Relaxed structures: Ta2NbWS8

One point defect at a time was put into Ta2NbWS8: S vacancy (site 3 of 4); Nb-on-Ta antisite; H interstitial. The perfect cell has 36 atoms. Its lattice was held, and the atoms relaxed.

Ta2NbWS8 (P-6m2), relaxed in r2SCAN+D3(BJ):
{"group": "P-6m2", "cell": {"a": 3.285, "c": 24.543}, "sites": [["Nb", "1b", 0, 0, 0.5], ["S", "2g", 0, 0, 0.1859], ["S", "2g", 0, 0, 0.3132], ["S", "2i", "2/3", "1/3", 0.0619], ["S", "2i", "2/3", "1/3", 0.4362], ["Ta", "2i", "2/3", "1/3", 0.2497], ["W", "1a", 0, 0, 0]]}

Ta2NbWS8 (P-6m2), relaxed in rVV10:
{"group": "P-6m2", "cell": {"a": 3.328, "c": 24.693}, "sites": [["Nb", "1b", 0, 0, 0.5], ["S", "2g", 0, 0, 0.1852], ["S", "2g", 0, 0, 0.3136], ["S", "2h", "1/3", "2/3", 0.0626], ["S", "2h", "1/3", "2/3", 0.4357], ["Ta", "2h", "1/3", "2/3", 0.2495], ["W", "1a", 0, 0, 0]]}

A neutral S vacancy (site 3 of 4) in Ta2NbWS8 (P-6m2), 36-atom cell, relaxed in r2SCAN+D3(BJ):
{"group": "P31m", "cell": {"a": 5.689, "c": 24.543}, "sites": [["Nb", "1a", 0, 0, 0.4997], ["Nb", "2b", "1/3", "2/3", 0.4996], ["S", "1a", 0, 0, 0.2085], ["S", "1a", 0, 0, 0.6862], ["S", "1a", 0, 0, 0.8135], ["S", "2b", "1/3", "2/3", 0.1818], ["S", "2b", "1/3", "2/3", 0.315], ["S", "2b", "1/3", "2/3", 0.6862], ["S", "2b", "1/3", "2/3", 0.8135], ["S", "3c", 0, 0.3327, 0.0614], ["S", "3c", 0, 0.333, 0.4356], ["S", "3c", 0, 0.3335, 0.5633], ["S", "3c", 0, 0.3335, 0.9374], ["Ta", "3c", 0, 0.3333, 0.7498], ["Ta", "3c", 0, 0.3744, 0.2483], ["W", "1a", 0, 0, 0.9993], ["W", "2b", "1/3", "2/3", 0.9995]]}

A neutral S vacancy (site 3 of 4) in Ta2NbWS8 (P-6m2), 36-atom cell, relaxed in rVV10:
{"group": "P31m", "cell": {"a": 5.763, "c": 24.693}, "sites": [["Nb", "1a", 0, 0, 0.4995], ["Nb", "2b", "1/3", "2/3", 0.4995], ["S", "1a", 0, 0, 0.2089], ["S", "1a", 0, 0, 0.6857], ["S", "1a", 0, 0, 0.8141], ["S", "2b", "1/3", "2/3", 0.1809], ["S", "2b", "1/3", "2/3", 0.3157], ["S", "2b", "1/3", "2/3", 0.6857], ["S", "2b", "1/3", "2/3", 0.8141], ["S", "3c", 0, 0.3327, 0.0622], ["S", "3c", 0, 0.3329, 0.435], ["S", "3c", 0, 0.3335, 0.5637], ["S", "3c", 0, 0.3335, 0.9369], ["Ta", "3c", 0, 0.3333, 0.7498], ["Ta", "3c", 0, 0.3759, 0.2482], ["W", "1a", 0, 0, 0.9995], ["W", "2b", "1/3", "2/3", 0.9997]]}

A neutral Nb-on-Ta antisite in Ta2NbWS8 (P-6m2), 36-atom cell, relaxed in r2SCAN+D3(BJ):
{"group": "P31m", "cell": {"a": 5.689, "c": 24.543}, "sites": [["Nb", "1a", 0, 0, 0.2497], ["Nb", "3c", 0, 0.6667, 0.4999], ["S", "1a", 0, 0, 0.0621], ["S", "1a", 0, 0, 0.436], ["S", "1a", 0, 0, 0.5637], ["S", "1a", 0, 0, 0.9382], ["S", "2b", "1/3", "2/3", 0.0621], ["S", "2b", "1/3", "2/3", 0.436], ["S", "2b", "1/3", "2/3", 0.5637], ["S", "2b", "1/3", "2/3", 0.9382], ["S", "3c", 0, 0.665, 0.1859], ["S", "3c", 0, 0.6651, 0.3133], ["S", "3c", 0, "2/3", 0.6868], ["S", "3c", 0, "2/3", 0.8141], ["Ta", "1a", 0, 0, 0.7503], ["Ta", "2b", "1/3", "2/3", 0.2497], ["Ta", "2b", "1/3", "2/3", 0.7503], ["W", "3c", 0, 0.6667, 0.0001]]}

A neutral Nb-on-Ta antisite in Ta2NbWS8 (P-6m2), 36-atom cell, relaxed in rVV10:
{"group": "P31m", "cell": {"a": 5.763, "c": 24.693}, "sites": [["Nb", "1a", 0, 0, 0.2495], ["Nb", "3c", 0, 0.6667, 0.4999], ["S", "1a", 0, 0, 0.0626], ["S", "1a", 0, 0, 0.4355], ["S", "1a", 0, 0, 0.5642], ["S", "1a", 0, 0, 0.9375], ["S", "2b", "1/3", "2/3", 0.0626], ["S", "2b", "1/3", "2/3", 0.4356], ["S", "2b", "1/3", "2/3", 0.5642], ["S", "2b", "1/3", "2/3", 0.9375], ["S", "3c", 0, 0.6652, 0.1852], ["S", "3c", 0, 0.6653, 0.3137], ["S", "3c", 0, 0.6667, 0.6864], ["S", "3c", 0, "2/3", 0.8148], ["Ta", "1a", 0, 0, 0.7505], ["Ta", "2b", "1/3", "2/3", 0.2496], ["Ta", "2b", "1/3", "2/3", 0.7505], ["W", "3c", 0, 0.6667, 0.0001]]}

A neutral H interstitial in Ta2NbWS8 (P-6m2), 36-atom cell, relaxed in r2SCAN+D3(BJ):
{"group": "P31m", "cell": {"a": 5.689, "c": 24.543}, "sites": [["H", "1a", 0, 0, 0.7538], ["Nb", "3c", 0, 0.3334, 0.5031], ["S", "3c", 0, 0.3333, 0.3165], ["S", "3c", 0, 0.3333, 0.1893], ["S", "3c", 0, 0.3408, 0.8182], ["S", "3c", 0, 0.341, 0.6895], ["S", "3c", 0, 0.6667, 0.0656], ["S", "3c", 0, 0.6667, 0.4393], ["S", "3c", 0, 0.6668, 0.9418], ["S", "3c", 0, 0.667, 0.5669], ["Ta", "3c", 0, 0.6667, 0.253], ["Ta", "3c", 0, 0.6727, 0.7538], ["W", "3c", 0, 0.3334, 0.0037]]}

A neutral H interstitial in Ta2NbWS8 (P-6m2), 36-atom cell, relaxed in rVV10:
{"group": "P31m", "cell": {"a": 5.763, "c": 24.693}, "sites": [["H", "1a", 0, 0, 0.754], ["Nb", "3c", 0, 0.3334, 0.503], ["S", "3c", 0, 0.3333, 0.317], ["S", "3c", 0, 0.3333, 0.1886], ["S", "3c", 0, 0.341, 0.819], ["S", "3c", 0, 0.3412, 0.6891], ["S", "3c", 0, 0.6667, 0.0663], ["S", "3c", 0, 0.6667, 0.4387], ["S", "3c", 0, 0.6668, 0.9412], ["S", "3c", 0, 0.6669, 0.5674], ["Ta", "3c", 0, 0.6667, 0.2529], ["Ta", "3c", 0, 0.6723, 0.7539], ["W", "3c", 0, 0.3334, 0.0037]]}
